Relaxed structures: LiYTe2

In LiYTe2, every Te atom was replaced by S or Se. Each began in the structure of LiYTe2, and the atoms and the lattice relaxed within its symmetry.

LiYTe2 (P3m1), relaxed in MS2 (GPAW):
{"group": "P3m1", "cell": {"a": 4.38, "c": 7.483}, "sites": [["Li", "1a", 0, 0, 0.9997], ["Te", "1a", 0, 0, 0.6355], ["Te", "1c", "2/3", "1/3", 0.1639], ["Y", "1b", "1/3", "2/3", 0.4132]]}

LiYS2 (P3m1), relaxed in PBEsol (Quantum ESPRESSO):
{"group": "P3m1", "cell": {"a": 3.912, "c": 6.534}, "sites": [["Li", "1a", 0, 0, 0.9944], ["S", "1a", 0, 0, 0.6313], ["S", "1c", "2/3", "1/3", 0.169], ["Y", "1b", "1/3", "2/3", 0.4176]]}

LiYSe2 (P3m1), relaxed in PBEsol (Quantum ESPRESSO):
{"group": "P3m1", "cell": {"a": 4.057, "c": 6.86}, "sites": [["Li", "1a", 0, 0, 0.9969], ["Se", "1a", 0, 0, 0.6336], ["Se", "1c", "2/3", "1/3", 0.166], ["Y", "1b", "1/3", "2/3", 0.4158]]}

LiYSe2 (P3m1), relaxed in MS2 (GPAW):
{"group": "P3m1", "cell": {"a": 4.098, "c": 6.898}, "sites": [["Li", "1a", 0, 0, 0.9966], ["Se", "1a", 0, 0, 0.6335], ["Se", "1c", "2/3", "1/3", 0.1658], ["Y", "1b", "1/3", "2/3", 0.4164]]}
